HfRu2In (Fm-3m)

The starting structure is a calculated one from the Alexandria database (agm002236052).

How was it computed?
Structure relaxed by r2SCAN in our DFT code. Relaxed separately: PBEsol (our DFT code).

Computing times, on virtual CPUs of a shared AMD EPYC server
Method | k-points | One run
r2SCAN (our DFT code) | 9×9×9 | 17 s on 1 CPU
PBEsol (our DFT code) | 9×9×9 | 13 s on 1 CPU
TM (VASP) | 9×9×9 | not given
rSCAN (GPAW) | 9×9×9 | not given
HSE06 (our DFT code) | 7×7×7 | 32 s on 2 CPUs
HISS (our DFT code) | 7×7×7 | 40 s on 2 CPUs
G0W0@PBEsol (VASP) | 8×8×8 | not given
RPA@r2SCAN (VASP) | n/a | not given
PBEsol+DMFT (w2dynamics) | 16×16×16 | not given
One run is the wall time to compute the 4-atom cell from scratch, at fixed geometry with those k-points, plus any analysis of its bands, orbitals and charges, which differs between methods. G0W0@PBEsol (VASP) takes its exchange and screening from every second k-point along each axis. The RPA's time for a cell covers about twenty starts of its program, on the primitive cell and several k-meshes, which count as one run. DMFT's k-points and times are for primitive cells, which can have fewer atoms, and one run covers its bands and all the iterations of its loop.

The plasma energy is the unscreened one, from the bands' slopes on the Fermi surface, which was sampled on a fine grid of its own, and not on the k-mesh. It is not the plasmon's energy, which is shifted by transitions between bands. Among metals that have been measured, Drude fits to optical data mostly come within 10% of such values for simple and noble metals. They are up to about 40% lower for transition metals and their compounds, and lower still for strongly correlated ones. Spin-orbit coupling can matter with Hf: in tests on metals with 5d elements, it lowered the plasma energy by 5% typically and 17% at most. The resistivity is only the part that phonons cause in a perfect, ordered crystal, by the Boltzmann equation with harmonic phonons and no thermal expansion. ABINIT's is scaled to our DFT code's PBEsol plasma energy. In tests, half of 74 compounds measured 1.1 to 2 times r2SCAN's value, or 1.2 to 2.1 times PBEsol's, in part from their defects. A quarter measured more, carbides often several times as much, and a few about a third less than was computed. Spin-orbit coupling is left out, and can matter with Hf: in tests with Ta, W, Re, Ir and Pt, leaving it out put the resistivity 4 to 36% low.

Where are the atoms?
The crystal is cubic (Fm-3m). Its primitive cell in JSON:
{"lattice_angstrom": [[0.0, 3.2112, 3.2112], [3.2112, 0.0, 3.2112], [3.2112, 3.2112, 0.0]], "species": ["Ru", "Ru", "In", "Hf"], "fractional": [[0.25, 0.25, 0.25], [0.75, 0.75, 0.75], [0.5, 0.5, 0.5], [0.0, 0.0, 0.0]]}

What is known of its stability?
At 0 K, r2SCAN finds no imaginary vibration in a supercell of 256 atoms. The RPA's numerical error is about 5 meV per atom in a crystal with a clear gap and 15 in one without, or at times three times that, so it doesn't resolve smaller differences. In RPA@r2SCAN (VASP), at the r2SCAN geometry, this crystal's formation energy from the elements is −0.468 eV/atom.

What does the calculation predict?
Method | Formation energy (eV/atom) | Volume per atom (Å³) | Resistivity from phonons at 300 K (mean over directions), in μΩ cm | Drude plasma energy (mean over directions), in eV
r2SCAN | −0.488 | 16.56 | 29.5 | 4.16
PBEsol | −0.393 | 16.28 | 30.0 | 4.15

It has no band gap in r2SCAN, and the states at the Fermi level are mainly Ru d. It has none in HSE06 or HISS either. Dynamical mean-field theory (PBEsol+DMFT in w2dynamics; U = 4.7 eV and J = 0.62 eV on Ru d) describes the paramagnet at 600 K. Such results depend on U and J. The paramagnet is a Fermi liquid. It has a mass enhancement of 1.1 and no large unscreened d moment.